Relaxed structures: SmAgPb

Superlattices of SmAgPb and LaAgPb were built with (0001) interfaces. Each has n planes of Sm and then n of La, and n was varied. Each stands free: its atoms and lattice relaxed, so the two kinds of layer share one in-plane lattice. The two pure crystals are given unstrained, in the same structure.

LaAgPb (P63mc), relaxed in PBEsol (our DFT code):
{"group": "P6_3mc", "cell": {"a": 4.864, "c": 7.75}, "sites": [["Ag", "2b", "1/3", "2/3", 0.8144], ["La", "2a", 0, 0, 0.0107], ["Pb", "2b", "1/3", "2/3", 0.2287]]}

LaAgPb (P63mc), relaxed in OFR2 (VASP):
{"group": "P6_3mc", "cell": {"a": 4.856, "c": 7.825}, "sites": [["Ag", "2b", "1/3", "2/3", 0.8149], ["La", "2a", 0, 0, 0.011], ["Pb", "2b", "1/3", "2/3", 0.2279]]}
